InAl5P3As3 (P3m1)

The starting structure is that of AlAs (P6_3/mmc), with 1/6 of the Al replaced by In and 1/2 of the As replaced by P in one ordered arrangement.

Structure relaxed by r2SCAN in the program VASP. Also run on that structure: rMGGAC (VASP). Relaxed separately: PBEsol (VASP) and the machine-learned potential PET-OMAD-S.

Computing times, on virtual CPUs of a shared Intel Xeon server
Method | k-points | One run
r2SCAN (VASP) | 10×10×2 | not given
r2SCAN (GPAW) | 10×10×2 | 6.8 min on 8 CPUs
PBEsol (VASP) | 10×10×2 | not given
rMGGAC (VASP) | 10×10×2 | not given
MS2 (VASP) | 10×10×2 | not given
HSE06 (VASP) | 10×10×2 | not given
PET-OMAD-S | n/a | under 1 s on 1 CPU
One run is the wall time to compute the 12-atom cell from scratch, at fixed geometry with those k-points, plus any analysis of its bands, orbitals and charges, which differs between methods. HSE06 (VASP) takes its exact exchange from every second k-point along each axis.

The formation energy's elemental references include orthorhombic P. rMGGAC is the meta-GGA MGGAC with a revised correlation, which also depends on the kinetic energy density. The density of states is a broadened average over interpolated bands, and can be 20% or more from the value at the Fermi level itself.

The crystal is trigonal (P3m1). Its primitive cell in extended XYZ format, in Å:
12
Lattice="1.8508 -3.2056 0 1.8508 3.2056 0 0 0 18.0306" pbc="T T T"
Al 0 0 3.224
Al 0 0 0.213
Al 0 0 8.868
Al 0 0 6.047
Al 0 0 11.858
P 1.851 1.069 4.614
P 1.851 -1.069 7.435
P 1.851 -1.069 13.179
As 1.851 -1.069 1.714
As 1.851 1.069 10.321
As 1.851 1.069 16.776
In 0 0 14.919

Property | r2SCAN | PBEsol | PET-OMAD-S | rMGGAC
Formation energy (eV/atom) | −0.300 | −0.258 | −0.262 | n/a
Bulk modulus (GPa) | n/a | n/a | 91 | n/a
Density of states within 0.4 eV of E_F (states/eV per atom) | 0.20 | 0.25 | n/a | 0.16

The tight-binding model GFN1-xTB has no result, as it failed a test of convergence.

At 0 K, PET-OMAD-S finds no imaginary vibration in a supercell of 48 atoms.